Ag2Au7Sn3 (P3m1)

Ag2Au7Sn3 was built from Ag2Cu7Sn3 (P3m1; itself made from Cu3Sn by substitution) by replacing Cu by Au.

Method
We optimised the atoms and lattice with plane-wave PBEsol in VASP, keeping the symmetry. For comparison we relaxed it with the machine-learned potential MACE-MPA-0.

Computing times, on virtual CPUs of a shared server
Method | k-points | One run
PBEsol (VASP) | 8×8×3 | 1.8 min on 4 CPUs
r2SCAN (VASP) | 8×8×3 | 4.3 min on 8 CPUs
MACE-MPA-0 | n/a | under 1 s on 1 CPU
One run is the wall time to compute the 12-atom cell from scratch, at fixed geometry with those k-points, plus any analysis of its bands, orbitals and charges, which differs between methods.

A machine-learned potential finds that this structure, once disturbed, distorts and gains at least 35 meV per atom. The density of states is a broadened average over interpolated bands, and can be 20% or more from the value at the Fermi level itself.

Properties
Property | PBEsol | MACE-MPA-0
Formation energy (eV/atom) | −0.052 | −0.043
Volume per atom (Å³) | 18.63 | 19.77
Density of states within 0.4 eV of E_F (states/eV per atom) | 0.25 | n/a

It has no band gap in PBEsol.

Stability
At 0 K, MACE-MPA-0 finds a vibration that is very soft or unstable.

Structure
The crystal is trigonal, P3m1 (No. 156), with a = 4.716 Å, c = 11.609 Å. Its sites are Au 1b (1/3, 2/3, 0.8377), 1a (0, 0, 0.7525), 1c (2/3, 1/3, 0.9122), 1a (0, 0, 0.5008), 1c (2/3, 1/3, 0.4059), 1b (1/3, 2/3, 0.5875), 1b (1/3, 2/3, 0.0927); Ag 1c (2/3, 1/3, 0.1608), 1a (0, 0, 0.2495); Sn 1a (0, 0, 0.9994), 1c (2/3, 1/3, 0.6621), 1b (1/3, 2/3, 0.3389).